Tetragonal KScNb2O6 from first principles

This crystal was built from KScTi2O6 (I-42m; itself made from SrTiO3 by substitution) by replacing Ti by Nb.

Method
We optimised the atoms and lattice with plane-wave PBEsol in Quantum ESPRESSO, keeping the symmetry. For comparison we relaxed it with the machine-learned potential MACE-MPA-0.

Computing times, on virtual CPUs of a shared server
Method | k-points | One run
PBEsol (Quantum ESPRESSO) | 8×8×8 | 1.9 min on 4 CPUs
MACE-MPA-0 | n/a | under 1 s on 1 CPU
One run is the wall time to compute the 10-atom cell from scratch, at fixed geometry with those k-points, plus any analysis of its bands, orbitals and charges, which differs between methods.

A machine-learned potential finds that this structure, once disturbed, distorts and gains at least 48 meV per atom. The density of states is a broadened average over interpolated bands, and can be 20% or more from the value at the Fermi level itself.

Properties
Property | PBEsol | MACE-MPA-0
Formation energy (eV/atom) | −2.633 | −2.638
Volume per atom (Å³) | 11.95 | 12.53
Density of states at E_F (states/eV per atom) | 0.60 | n/a

It has no band gap in PBEsol, and the states at the Fermi level are mainly Nb d and Sc d.

Stability
At 0 K, MACE-MPA-0 finds it unstable, with imaginary vibration at the zone centre (down to 207i cm⁻¹).

Structure
The crystal is tetragonal (I-42m). Its primitive cell in fractional coordinates:
a, b, c = 5.555, 5.555, 5.555 Å; α, β, γ = 120.91°, 120.91°, 88.43°
O 0.5323 0.5323 0.6443
O 0.112 0.4677 0
O 0.4677 0.112 0
O 0.888 0.888 0.3557
O 0.5 0 0.5
O 0 0.5 0.5
K 0 0 0
Sc 0.5 0.5 0
Nb 0.75 0.25 0.5
Nb 0.25 0.75 0.5